Relaxed structures: MgCoNi2N

In MgCoNi2N, one N atom in 6 was replaced by C or O. All runs used one cell of 30 atoms, in which the atoms and the lattice relaxed.

MgCoNi2N (P2/m), spin-polarized, relaxed in r2SCAN:
{"group": "P2/m", "cell": {"a": 3.726, "b": 3.811, "c": 3.811, "beta": 90.01}, "sites": [["Co", "1f", 0, 0.5, 0.5], ["Mg", "1a", 0, 0, 0], ["N", "1h", 0.5, 0.5, 0.5], ["Ni", "1e", 0.5, 0.5, 0], ["Ni", "1g", 0.5, 0, 0.5]]}

MgCoNi2N (P2/m), spin-polarized, relaxed in PBEsol:
{"group": "P2/m", "cell": {"a": 3.691, "b": 3.791, "c": 3.791, "beta": 90.02}, "sites": [["Co", "1f", 0, 0.5, 0.5], ["Mg", "1a", 0, 0, 0], ["N", "1h", 0.5, 0.5, 0.5], ["Ni", "1e", 0.5, 0.5, 0], ["Ni", "1g", 0.5, 0, 0.5]]}

C substituting for N in MgCoNi2N (P2/m), 1 in 6, spin-polarized, relaxed in r2SCAN:
{"group": "C2/m", "cell": {"a": 10.676, "b": 7.617, "c": 8.39, "beta": 107.49}, "sites": [["C", "2d", 0, 0.5, 0.5], ["Co", "4i", 0.0829, 0, 0.3334], ["Co", "4i", 0.0853, 0.5, 0.3328], ["Co", "4i", 0.2486, 0, 0.0004], ["Mg", "4f", 0.25, 0.25, 0.5], ["Mg", "8j", 0.0823, 0.2522, 0.8313], ["N", "2c", 0, 0, 0.5], ["N", "4i", 0.1649, 0, 0.166], ["N", "4i", 0.1679, 0.5, 0.1645], ["Ni", "2a", 0, 0, 0], ["Ni", "2b", 0, 0.5, 0], ["Ni", "4h", 0, 0.2509, 0.5], ["Ni", "4i", 0.1657, 0, 0.6677], ["Ni", "4i", 0.1671, 0.5, 0.6658], ["Ni", "8j", 0.1675, 0.2501, 0.1657]]}

C substituting for N in MgCoNi2N (P2/m), 1 in 6, spin-polarized, relaxed in PBEsol:
{"group": "C2/m", "cell": {"a": 10.583, "b": 7.581, "c": 8.302, "beta": 107.1}, "sites": [["C", "2d", 0, 0.5, 0.5], ["Co", "4i", 0.0835, 0, 0.334], ["Co", "4i", 0.0842, 0.5, 0.3321], ["Co", "4i", 0.2493, 0, 0.0006], ["Mg", "4f", 0.25, 0.25, 0.5], ["Mg", "8j", 0.0825, 0.2515, 0.8318], ["N", "2c", 0, 0, 0.5], ["N", "4i", 0.1651, 0, 0.1661], ["N", "4i", 0.1676, 0.5, 0.1648], ["Ni", "2a", 0, 0, 0], ["Ni", "2b", 0, 0.5, 0], ["Ni", "4h", 0, 0.25, 0.5], ["Ni", "4i", 0.1665, 0, 0.6669], ["Ni", "4i", 0.1668, 0.5, 0.6667], ["Ni", "8j", 0.1674, 0.2501, 0.1672]]}

O substituting for N in MgCoNi2N (P2/m), 1 in 6, spin-polarized, relaxed in r2SCAN:
{"group": "C2/m", "cell": {"a": 10.679, "b": 7.649, "c": 8.374, "beta": 107.1}, "sites": [["Co", "4i", 0.0829, 0, 0.332], ["Co", "4i", 0.0842, 0.5, 0.3308], ["Co", "4i", 0.2498, 0.5, 0.0011], ["Mg", "4f", 0.25, 0.25, 0.5], ["Mg", "8j", 0.0841, 0.2493, 0.8348], ["N", "2c", 0, 0, 0.5], ["N", "4i", 0.1662, 0.5, 0.1672], ["N", "4i", 0.167, 0, 0.1659], ["Ni", "2a", 0, 0, 0], ["Ni", "2b", 0, 0.5, 0], ["Ni", "4h", 0, 0.2441, 0.5], ["Ni", "4i", 0.1668, 0, 0.6664], ["Ni", "4i", 0.1704, 0.5, 0.6709], ["Ni", "8j", 0.1662, 0.2498, 0.1671], ["O", "2d", 0, 0.5, 0.5]]}

O substituting for N in MgCoNi2N (P2/m), 1 in 6, spin-polarized, relaxed in PBEsol:
{"group": "C2/m", "cell": {"a": 10.606, "b": 7.607, "c": 8.309, "beta": 106.92}, "sites": [["Co", "4i", 0.0826, 0, 0.3319], ["Co", "4i", 0.0849, 0.5, 0.3306], ["Co", "4i", 0.2493, 0, 0.9986], ["Mg", "4f", 0.25, 0.25, 0.5], ["Mg", "8j", 0.084, 0.2495, 0.8343], ["N", "2c", 0, 0, 0.5], ["N", "4i", 0.1662, 0.5, 0.1673], ["N", "4i", 0.1671, 0, 0.1663], ["Ni", "2a", 0, 0, 0], ["Ni", "2b", 0, 0.5, 0], ["Ni", "4h", 0, 0.2441, 0.5], ["Ni", "4i", 0.1667, 0, 0.6666], ["Ni", "4i", 0.1708, 0.5, 0.6707], ["Ni", "8j", 0.166, 0.2497, 0.1663], ["O", "2d", 0, 0.5, 0.5]]}
